Relaxed structures: CdS

In CdS, one S atom in 16 was replaced by P, As or Sb. All runs used one cell of 32 atoms, in which the atoms and the lattice relaxed.

P substituting for S in CdS (F-43m), 1 in 16, relaxed in PBEsol (VASP):
{"group": "I-43m", "cell": {"a": 11.665}, "sites": [["Cd", "8c", 0.1227, 0.1227, 0.1227], ["Cd", "24g", 0.1244, 0.1244, 0.6263], ["P", "2a", 0, 0, 0], ["S", "6b", 0, 0, 0.5], ["S", "24g", 0.001, 0.2508, 0.2508]]}

Sb substituting for S in CdS (F-43m), 1 in 16, relaxed in PBEsol (VASP):
{"group": "I-43m", "cell": {"a": 11.743}, "sites": [["Cd", "8c", 0.1335, 0.1335, 0.1335], ["Cd", "24g", 0.1229, 0.1229, 0.6265], ["S", "6b", 0, 0, 0.5], ["S", "24g", 0, 0.2536, 0.2536], ["Sb", "2a", 0, 0, 0]]}
